Relaxed structures: Mn2PtPd

A uniaxial stress strained Mn2PtPd along [100]. Positive strain is tensile. Indices refer to the conventional cell of the ordered crystal (Pmmm). On the tetragonal axes of the simpler crystal in which Pd and Pt aren't told apart, [100] is of the type <100>. The atoms and the rest of the lattice relaxed, so that the only stress is the imposed one.

Mn2PtPd (Pmmm), +1.2% uniaxial strain along [100], spin-polarized, relaxed in PBEsol (VASP):
{"group": "Pmmm", "cell": {"a": 2.788, "b": 3.632, "c": 5.528}, "sites": [["Mn", "2q", 0, 0, 0.2516], ["Pd", "1f", 0.5, 0.5, 0], ["Pt", "1h", 0.5, 0.5, 0.5]]}

Mn2PtPd (Pmmm), +2.4% uniaxial strain along [100], spin-polarized, relaxed in PBEsol (VASP):
{"group": "Pmmm", "cell": {"a": 2.822, "b": 3.6, "c": 5.541}, "sites": [["Mn", "2q", 0, 0, 0.2515], ["Pd", "1f", 0.5, 0.5, 0], ["Pt", "1h", 0.5, 0.5, 0.5]]}

Mn2PtPd (Pmmm), +3.6% uniaxial strain along [100], spin-polarized, relaxed in PBEsol (VASP):
{"group": "Pmmm", "cell": {"a": 2.855, "b": 3.569, "c": 5.552}, "sites": [["Mn", "2q", 0, 0, 0.2515], ["Pd", "1f", 0.5, 0.5, 0], ["Pt", "1h", 0.5, 0.5, 0.5]]}

Mn2PtPd (Pmmm), +3.6% uniaxial strain along [100], other dimensions held, spin-polarized, relaxed in PBEsol (VASP):
{"group": "Pmmm", "cell": {"a": 2.855, "b": 3.661, "c": 5.516}, "sites": [["Mn", "2q", 0, 0, 0.2521], ["Pd", "1f", 0.5, 0.5, 0], ["Pt", "1h", 0.5, 0.5, 0.5]]}
